Relaxed structures: PdB23Si8

A second Pd atom was put on B sites at different distances from the first, in Pd-doped B3Si. All runs used one cell of 32 atoms, in which the atoms and the lattice relaxed.

PdB23Si8 (Cm), relaxed in r2SCAN:
{"group": "Cm", "cell": {"a": 14.185, "b": 8.406, "c": 6.219, "beta": 114.86}, "sites": [["B", "2a", 0.0638, 0.5, 0.2879], ["B", "2a", 0.072, 0.5, 0.852], ["B", "2a", 0.0732, 0, 0.8074], ["B", "2a", 0.0856, 0, 0.3719], ["B", "2a", 0.4255, 0, 0.1509], ["B", "2a", 0.4306, 0.5, 0.6578], ["B", "2a", 0.4324, 0, 0.7081], ["B", "4b", 0.0017, 0.3246, 0.8508], ["B", "4b", 0.0024, 0.1755, 0.6609], ["B", "4b", 0.0085, 0.1816, 0.3679], ["B", "4b", 0.1126, 0.3888, 0.1147], ["B", "4b", 0.1158, 0.113, 0.6263], ["B", "4b", 0.3886, 0.1097, 0.8891], ["B", "4b", 0.3898, 0.3835, 0.3955], ["B", "4b", 0.499, 0.1765, 0.1536], ["Pd", "2a", 0.425, 0.5, 0.1243], ["Si", "2a", 0.1361, 0.5, 0.6304], ["Si", "2a", 0.1582, 0, 0.1601], ["Si", "2a", 0.3086, 0.5, 0.7576], ["Si", "2a", 0.3472, 0, 0.3494], ["Si", "4b", 0.251, 0.2684, 0.3173], ["Si", "4b", 0.2515, 0.2228, 0.695]]}

PdB23Si8 (Cm), relaxed in PBEsol:
{"group": "Cm", "cell": {"a": 14.182, "b": 8.347, "c": 6.207, "beta": 114.98}, "sites": [["B", "2a", 0.0639, 0.5, 0.2877], ["B", "2a", 0.0718, 0.5, 0.8532], ["B", "2a", 0.0729, 0, 0.8075], ["B", "2a", 0.0855, 0, 0.3722], ["B", "2a", 0.4259, 0, 0.1514], ["B", "2a", 0.4317, 0.5, 0.6591], ["B", "2a", 0.4325, 0, 0.7085], ["B", "4b", 0.0016, 0.324, 0.8515], ["B", "4b", 0.0023, 0.176, 0.6596], ["B", "4b", 0.0086, 0.1815, 0.3682], ["B", "4b", 0.1125, 0.3882, 0.1154], ["B", "4b", 0.1156, 0.1132, 0.627], ["B", "4b", 0.3888, 0.1099, 0.8892], ["B", "4b", 0.3899, 0.3841, 0.3946], ["B", "4b", 0.4989, 0.1774, 0.1527], ["Pd", "2a", 0.4251, 0.5, 0.1223], ["Si", "2a", 0.1355, 0.5, 0.6313], ["Si", "2a", 0.1579, 0, 0.1604], ["Si", "2a", 0.3085, 0.5, 0.7519], ["Si", "2a", 0.3475, 0, 0.3499], ["Si", "4b", 0.2511, 0.2689, 0.3177], ["Si", "4b", 0.2514, 0.2224, 0.6963]]}

PdB11Si4 (P1), close pair, relaxed in r2SCAN:
32
Lattice="-0.2061 -0.0562 -6.3404 4.1848 -6.314 -3.0871 -4.1977 -6.2747 2.9776" pbc="T T T"
Pd 2.664 -6.022 -7.523
Si -0.231 -8.44 -6.4
Si -0.209 -2.065 -6.259
B 2.683 -6.399 -5.257
Pd 0.714 -10.341 -4.912
B -0.228 -5.532 -4.796
B -0.217 -7.32 -4.725
B -0.003 -1.136 -4.499
B -1.668 -6.405 -4.258
B 1.263 -6.396 -4.318
Si -2.049 -3.155 -3.562
Si 1.75 -3.183 -3.608
B 0.678 -4.92 -3.425
B -1.076 -7.766 -3.257
B 0.773 -7.788 -3.291
B -1.106 -4.942 -3.349
B -0.96 -1.543 -3.096
B -0.849 -11.085 -2.95
B 0.836 -1.491 -3.031
Si -2.079 -9.479 -2.922
Si 1.914 -9.422 -2.651
B 1.293 -6.294 -2.53
B -1.596 -6.323 -2.274
B -0.109 -5.398 -1.927
B -0.094 -7.236 -1.848
B -0.088 -11.877 -1.661
B -0.094 -1.043 -1.643
B -2.835 -6.344 -1.051
Si -0.031 -4.412 -0.16
Si -0.679 -10.988 -0.014
B -3.281 -4.884 0.159
B -2.775 -6.377 0.929

PdB11Si4 (P1), close pair, relaxed in PBEsol:
32
Lattice="-0.2385 -0.0582 -6.3119 4.1612 -6.2878 -3.0534 -4.1533 -6.2319 2.939" pbc="T T T"
Pd 2.442 -6.133 -7.38
Si -0.223 -2.029 -6.197
B 2.678 -6.366 -5.219
Pd 0.631 -10.285 -4.852
B -0.239 -5.49 -4.8
B -0.232 -7.273 -4.732
B -0.018 -1.079 -4.452
B 1.243 -6.353 -4.33
B -1.669 -6.363 -4.24
Si 1.774 -3.146 -3.593
Si -2.072 -3.139 -3.534
B -1.108 -4.907 -3.353
B 0.676 -4.874 -3.444
B -1.068 -7.719 -3.258
B 0.765 -7.748 -3.314
B -0.8 -11.047 -3.012
Si -2.047 -9.447 -2.959
B -0.943 -1.56 -3.049
B 0.831 -1.474 -3.01
Si 1.924 -9.35 -2.634
B 1.286 -6.245 -2.576
B -1.577 -6.281 -2.274
B -0.079 -7.193 -1.863
B -0.099 -5.352 -1.946
B -0.072 -11.795 -1.65
B -0.088 -1.03 -1.617
B -2.798 -6.267 -1.047
Si -0.013 -4.369 -0.181
Si -0.035 -8.358 -0.08
Si -0.737 -11.051 0.057
B -3.21 -4.841 0.161
B -2.733 -6.334 0.922

PdB11Si4 (P1), middle pair, relaxed in r2SCAN:
32
Lattice="0.2007 0.0184 -6.4769 4.2482 -6.2554 -3.357 -4.4315 -6.3915 3.3986" pbc="T T T"
B 2.757 -6.291 -7.378
Si 0.772 -10.657 -6.725
B 3.21 -4.875 -6.363
Si 0.203 -1.944 -6.387
B 2.808 -6.334 -5.417
Pd -0.223 -11.403 -4.87
B 0.118 -5.476 -4.809
B 0.075 -7.301 -4.721
B 0.087 -0.986 -4.582
B -1.35 -6.338 -4.357
B 1.532 -6.378 -4.23
Si -1.629 -3.061 -3.813
Si 2.08 -3.125 -3.639
B -0.76 -4.802 -3.449
B -0.908 -7.786 -3.28
B 1.027 -4.899 -3.317
B 0.903 -7.754 -3.222
B 0.961 -1.489 -3.105
B -0.858 -1.412 -3.122
B 0.794 -11.19 -3.024
Si 1.92 -9.475 -2.933
Si -2.02 -9.43 -2.637
B 1.422 -6.32 -2.235
Pd -2.009 -6.089 -2.239
B 0.035 -5.303 -1.888
B -0.065 -7.196 -1.791
B -0.158 -11.795 -1.691
B 0.052 -0.964 -1.675
B -2.967 -6.447 -0.519
Si -0.019 -4.419 -0.092
Si -0.142 -8.301 -0.03
B -2.939 -6.428 1.176

PdB11Si4 (P1), middle pair, relaxed in PBEsol:
32
Lattice="0.1992 0.0185 -6.4741 4.1802 -6.227 -3.3565 -4.409 -6.3947 3.3969" pbc="T T T"
B 2.691 -6.274 -7.365
Si 0.722 -10.643 -6.73
B 3.143 -4.856 -6.369
Si 0.202 -1.916 -6.373
B 2.741 -6.312 -5.423
Pd -0.286 -11.394 -4.879
B 0.095 -5.455 -4.796
B 0.056 -7.277 -4.718
B 0.076 -0.984 -4.566
B -1.364 -6.323 -4.347
B 1.499 -6.36 -4.214
Si -1.64 -3.042 -3.838
Si 2.082 -3.131 -3.616
B -0.798 -4.797 -3.438
B -0.924 -7.776 -3.288
B 0.993 -4.885 -3.313
B 0.875 -7.733 -3.223
B 0.962 -1.491 -3.092
B -0.853 -1.414 -3.11
B 0.725 -11.17 -3.033
Si 1.869 -9.466 -2.965
Si -2.016 -9.41 -2.629
B 1.394 -6.299 -2.25
Pd -2.02 -6.108 -2.243
B 0.007 -5.288 -1.887
B -0.088 -7.171 -1.799
B -0.218 -11.775 -1.698
B 0.051 -0.96 -1.672
B -2.95 -6.454 -0.514
Si -0.027 -4.406 -0.084
Si -0.127 -8.264 -0.039
B -2.935 -6.425 1.174

PdB11Si4 (P1), far pair, relaxed in r2SCAN:
32
Lattice="-0.0015 0.0241 -6.4085 4.2386 -6.1429 -3.1752 -4.5235 -6.3543 3.2313" pbc="T T T"
B 2.862 -6.045 -7.736
Si -0.204 -4.336 -6.309
Si 0.187 -8.189 -6.242
Pd 2.299 -6.123 -5.562
Pd 0.242 -11.154 -5.06
B 0.12 -0.82 -4.798
B -0.203 -7.285 -4.461
B -0.253 -5.472 -4.54
B -1.715 -6.383 -4.054
B 1.161 -6.325 -3.877
Si 1.606 -3.204 -3.66
Si -1.937 -3.007 -3.515
B -1.087 -11.043 -3.427
B -0.756 -1.415 -3.411
B -1.172 -4.864 -3.1
B 0.618 -4.835 -3.143
B -1.119 -7.725 -2.991
B 0.722 -7.716 -2.989
Si -2.295 -9.462 -2.778
Si 1.829 -9.345 -2.566
B 1.333 -6.188 -2.161
B -1.634 -6.288 -2.068
B -0.249 -11.552 -1.809
B 0.003 -0.93 -1.833
B -0.188 -5.32 -1.664
B -0.13 -7.12 -1.565
B -2.79 -6.363 -0.748
Si -0.817 -10.268 -0.403
Si 0.097 -1.922 -0.111
B -3.532 -7.725 -0.019
B -3.333 -4.957 0.199
B -3.014 -6.404 1.168

PdB11Si4 (P1), far pair, relaxed in PBEsol:
32
Lattice="-0.002 0.0705 -6.4854 4.1613 -6.2776 -3.1691 -4.2017 -6.3753 3.3156" pbc="T T T"
B 2.88 -6.131 -7.735
Si 0.184 -8.058 -6.32
Si -0.006 -4.374 -6.349
Pd 2.208 -6.144 -5.598
Pd 0.513 -11.417 -5.04
B 0.106 -0.951 -4.74
B -0.062 -7.309 -4.452
B -0.071 -5.484 -4.529
B -1.542 -6.384 -4.066
B 1.293 -6.379 -3.84
Si 1.734 -3.174 -3.67
Si -1.907 -3.105 -3.639
B -0.813 -11.11 -3.388
B -0.859 -1.398 -3.405
B 0.904 -1.443 -3.202
B -1.017 -4.88 -3.105
B 0.811 -4.874 -3.112
B 0.836 -7.783 -2.979
B -0.99 -7.748 -3.003
Si -2.011 -9.515 -2.728
Si 1.948 -9.479 -2.632
B 1.443 -6.257 -2.153
B -1.488 -6.306 -2.079
B -0.041 -11.697 -1.778
B -0.083 -0.921 -1.816
B -0.046 -5.347 -1.665
B -0.023 -7.132 -1.581
B -2.561 -6.475 -0.678
Si -0.318 -10.403 -0.301
Si 0.018 -1.939 -0.056
B -3.114 -4.992 0.198
B -2.766 -6.429 1.187
